Relaxed structures: Cs2Cd2Cl3I3

In Cs2Cd2Cl3I3, every Cs atom was replaced by K, Rb or Tl. Each began in the structure of Cs2Cd2Cl3I3, and the atoms and the lattice relaxed within its symmetry.

Rb2Cd2Cl3I3 (P-4m2), held on the lattice of Cs2Cd2Cl3I3, relaxed in PBE (VASP):
{"group": "P-4m2", "cell": {"a": 5.717, "c": 11.45}, "sites": [["Cd", "2e", 0, 0, 0.2288], ["Cl", "1a", 0, 0, 0], ["Cl", "2g", 0, 0.5, 0.7799], ["I", "1d", 0, 0, 0.5], ["I", "2g", 0, 0.5, 0.2543], ["Rb", "1b", 0.5, 0.5, 0], ["Rb", "1c", 0.5, 0.5, 0.5]]}
